Relaxed structures: Ta2F

In Ta2F, one F atom in 12 was replaced by C, S or Se. All runs used one cell of 36 atoms, in which the atoms and the lattice relaxed.

C substituting for F in Ta2F (Fmmm), 1 in 12, relaxed in r2SCAN:
36
Lattice="8.5172 0.0051 1.9431 2.8142 -5.0633 7.2898 -2.8198 -5.0684 -7.2911" pbc="T T T"
Ta 0.974 -5.093 -4.314
Ta 5.262 -5.084 -3.5
Ta 0.41 -6.804 -2.029
Ta 0.422 -3.369 -2.034
Ta 2.529 -5.097 -1.549
Ta 2.549 -1.71 -1.5
Ta 2.489 -8.492 -1.42
Ta 4.677 -3.444 -1.066
Ta 4.688 -6.714 -1.043
Ta 6.78 -8.444 -0.553
Ta 6.812 -5.059 -0.576
Ta 6.786 -1.767 -0.56
C 0.616 -9.715 0.133
F 2.081 -5.09 0.467
F 2.325 -1.913 0.523
F 2.586 -8.071 0.582
F 4.357 -6.547 0.986
F 4.231 -3.503 0.958
F 4.236 -0.035 0.959
F 6.226 -8.282 1.413
F 6.251 -1.858 1.418
F 6.406 -5.047 1.454
F 8.453 -6.656 1.921
F 8.496 -3.464 1.931
Ta 1.63 -8.492 2.344
Ta 1.65 -1.71 2.442
Ta 1.61 -5.097 2.478
Ta 3.775 -6.714 2.959
Ta 3.755 -3.444 2.975
Ta 5.873 -8.444 3.424
Ta 5.875 -1.767 3.433
Ta 5.892 -5.059 3.459
Ta 8.01 -6.799 3.935
Ta 8.019 -3.364 3.944
Ta 3.227 -5.084 5.421
Ta 7.527 -5.087 6.238

C substituting for F in Ta2F (Fmmm), 1 in 12, relaxed in PBEsol:
36
Lattice="8.4805 0.0035 1.9348 2.805 -5.0283 7.2496 -2.8088 -5.0318 -7.2505" pbc="T T T"
Ta 0.972 -5.057 -4.289
Ta 5.234 -5.042 -3.461
Ta 0.409 -6.749 -2.018
Ta 0.421 -3.353 -2.024
Ta 2.521 -5.06 -1.542
Ta 2.538 -1.695 -1.497
Ta 2.484 -8.43 -1.426
Ta 4.659 -3.41 -1.063
Ta 4.67 -6.677 -1.045
Ta 6.754 -8.386 -0.553
Ta 6.781 -5.028 -0.579
Ta 6.763 -1.747 -0.561
C 0.61 -9.659 0.132
F 2.077 -5.052 0.466
F 2.304 -1.886 0.518
F 2.557 -8.043 0.576
F 4.327 -6.519 0.98
F 4.214 -3.469 0.954
F 4.217 -0.04 0.955
F 6.219 -8.23 1.411
F 6.372 -5.016 1.446
F 6.242 -1.835 1.417
F 8.42 -6.61 1.913
F 8.459 -3.441 1.922
Ta 1.624 -8.43 2.348
Ta 1.641 -1.695 2.435
Ta 1.606 -5.06 2.469
Ta 3.757 -6.677 2.953
Ta 3.741 -3.41 2.964
Ta 5.849 -8.386 3.413
Ta 5.862 -5.028 3.448
Ta 5.854 -1.747 3.425
Ta 7.977 -6.745 3.916
Ta 7.985 -3.35 3.927
Ta 3.219 -5.042 5.374
Ta 7.499 -5.054 6.207

S substituting for F in Ta2F (Fmmm), 1 in 12, relaxed in r2SCAN:
{"group": "Immm", "cell": {"a": 8.698, "b": 10.119, "c": 13.205}, "sites": [["F", "2b", 0, 0.5, 0.5], ["F", "4f", 0.2485, 0, 0.5], ["F", "4g", 0, 0.3354, 0], ["F", "4h", 0, 0.1605, 0.5], ["F", "8n", 0.2346, 0.3218, 0.5], ["S", "2a", 0, 0, 0], ["Ta", "4i", 0, 0, 0.1728], ["Ta", "4j", 0, 0.5, 0.3422], ["Ta", "8l", 0, 0.1705, 0.3443], ["Ta", "8l", 0, 0.3349, 0.1586], ["Ta", "8m", 0.2495, 0.5, 0.1561], ["Ta", "16o", 0.2498, 0.1675, 0.1565]]}

S substituting for F in Ta2F (Fmmm), 1 in 12, relaxed in PBEsol:
{"group": "Immm", "cell": {"a": 8.668, "b": 10.029, "c": 13.134}, "sites": [["F", "2b", 0, 0.5, 0.5], ["F", "4f", 0.2484, 0, 0.5], ["F", "4g", 0, 0.3353, 0], ["F", "4h", 0, 0.1612, 0.5], ["F", "8n", 0.2357, 0.3229, 0.5], ["S", "2a", 0, 0, 0], ["Ta", "4i", 0, 0, 0.1727], ["Ta", "4j", 0, 0.5, 0.342], ["Ta", "8l", 0, 0.1707, 0.3442], ["Ta", "8l", 0, 0.3346, 0.1587], ["Ta", "8m", 0.2494, 0.5, 0.1566], ["Ta", "16o", 0.2497, 0.1673, 0.1569]]}

Se substituting for F in Ta2F (Fmmm), 1 in 12, relaxed in r2SCAN:
{"group": "Immm", "cell": {"a": 8.73, "b": 10.132, "c": 13.224}, "sites": [["F", "2b", 0, 0.5, 0.5], ["F", "4f", 0.2469, 0, 0.5], ["F", "4g", 0, 0.3356, 0], ["F", "4h", 0, 0.1582, 0.5], ["F", "8n", 0.2332, 0.3208, 0.5], ["Se", "2a", 0, 0, 0], ["Ta", "4i", 0, 0, 0.1809], ["Ta", "4j", 0, 0.5, 0.3422], ["Ta", "8l", 0, 0.1732, 0.3452], ["Ta", "8l", 0, 0.3358, 0.1586], ["Ta", "8m", 0.2486, 0.5, 0.156], ["Ta", "16o", 0.2495, 0.1674, 0.157]]}

Se substituting for F in Ta2F (Fmmm), 1 in 12, relaxed in PBEsol:
{"group": "Immm", "cell": {"a": 8.695, "b": 10.041, "c": 13.155}, "sites": [["F", "2b", 0, 0.5, 0.5], ["F", "4f", 0.2471, 0, 0.5], ["F", "4g", 0, 0.3355, 0], ["F", "4h", 0, 0.1598, 0.5], ["F", "8n", 0.2345, 0.322, 0.5], ["Se", "2a", 0, 0, 0], ["Ta", "4i", 0, 0, 0.1805], ["Ta", "4j", 0, 0.5, 0.342], ["Ta", "8l", 0, 0.173, 0.345], ["Ta", "8l", 0, 0.3353, 0.1589], ["Ta", "8m", 0.2487, 0.5, 0.1564], ["Ta", "16o", 0.2495, 0.1672, 0.1575]]}
